Relaxed structures: BaRuIrGe2

One point defect at a time was put into BaRuIrGe2: Ge vacancy; Ru vacancy. The perfect cell has 25 atoms. Its lattice was held, and the atoms relaxed.

BaRuIrGe2 (I-4m2), relaxed in PBEsol:
{"group": "I-4m2", "cell": {"a": 4.266, "c": 11.068}, "sites": [["Ba", "2a", 0, 0, 0], ["Ge", "4e", 0, 0, 0.3567], ["Ir", "2d", 0, 0.5, 0.75], ["Ru", "2c", 0, 0.5, 0.25]]}

A neutral Ge vacancy in BaRuIrGe2 (I-4m2), 25-atom cell, relaxed in r2SCAN:
24
Lattice="-6.4423 -2.1474 -5.703 2.1474 -6.4423 5.703 -2.1474 6.4423 5.703" pbc="T T T"
Ru -4.134 -2.339 -2.827
Ir -6.442 0 -2.776
Ge -6.346 -2.174 -1.71
Ba -4.189 -0.007 -0.066
Ba -4.274 -4.343 0.043
Ba -0.021 0.049 0.043
Ge -6.364 -2.087 1.526
Ge -6.521 2.087 1.526
Ge -2.147 -2.147 1.736
Ge -2.089 -6.524 1.889
Ge -2.206 2.229 1.889
Ru -6.442 0 2.776
Ir -4.447 2.196 2.79
Ru -2.18 -4.295 2.905
Ir 0.014 -2.164 2.855
Ir -4.309 -2.131 2.855
Ru -2.115 0 2.905
Ge -4.391 -4.268 3.993
Ge 0.021 -4.333 3.962
Ge -4.316 0.038 3.962
Ba -2.253 2.154 5.637
Ba -2.147 -2.147 5.683
Ir -1.995 -0.048 8.493
Ru -0.161 -1.955 8.579

A neutral Ge vacancy in BaRuIrGe2 (I-4m2), 25-atom cell, relaxed in PBEsol:
24
Lattice="-6.3989 -2.133 -5.5342 2.133 -6.3989 5.5342 -2.133 6.3989 5.5342" pbc="T T T"
Ir -6.399 0 -2.765
Ru -3.89 -2.174 -2.703
Ge -6.236 -2.131 -1.647
Ba -4.24 -4.253 0.01
Ba -4.214 -0.009 -0.023
Ba -0.025 -0.013 0.01
Ge -2.131 -6.425 1.612
Ge -6.387 -2.128 1.556
Ge -6.411 2.128 1.556
Ge -2.135 2.16 1.612
Ge -2.133 -2.133 1.668
Ir -4.278 2.145 2.702
Ru -2.184 -4.277 2.813
Ir -4.295 -2.116 2.803
Ir 0.03 -2.15 2.803
Ru -6.399 0 2.761
Ru -2.082 0.011 2.813
Ge -4.429 -4.268 3.887
Ge 0.001 -4.301 3.934
Ge -4.267 0.035 3.934
Ba -2.133 -2.133 5.478
Ba -2.185 2.141 5.511
Ir -2.121 -0.012 8.237
Ru -0.376 -2.091 8.366

A neutral Ru vacancy in BaRuIrGe2 (I-4m2), 25-atom cell, relaxed in r2SCAN:
{"group": "I-4", "cell": {"a": 9.604, "c": 11.406}, "sites": [["Ba", "2b", 0, 0, 0.5], ["Ba", "8g", 0.1009, 0.3025, 0.0023], ["Ge", "4e", 0, 0, 0.1411], ["Ge", "8g", 0.0956, 0.2998, 0.6471], ["Ge", "8g", 0.0959, 0.3075, 0.3338], ["Ir", "2d", 0, 0.5, 0.75], ["Ir", "8g", 0.1016, 0.8067, 0.2483], ["Ru", "8g", 0.1019, 0.7992, 0.754]]}

A neutral Ru vacancy in BaRuIrGe2 (I-4m2), 25-atom cell, relaxed in PBEsol:
{"group": "I-4", "cell": {"a": 9.539, "c": 11.068}, "sites": [["Ba", "2b", 0, 0, 0.5], ["Ba", "8g", 0.1013, 0.3023, 0.0022], ["Ge", "4e", 0, 0, 0.1358], ["Ge", "8g", 0.0953, 0.3089, 0.3381], ["Ge", "8g", 0.0959, 0.3004, 0.6411], ["Ir", "2d", 0, 0.5, 0.75], ["Ir", "8g", 0.1021, 0.8077, 0.2486], ["Ru", "8g", 0.1018, 0.7992, 0.7533]]}
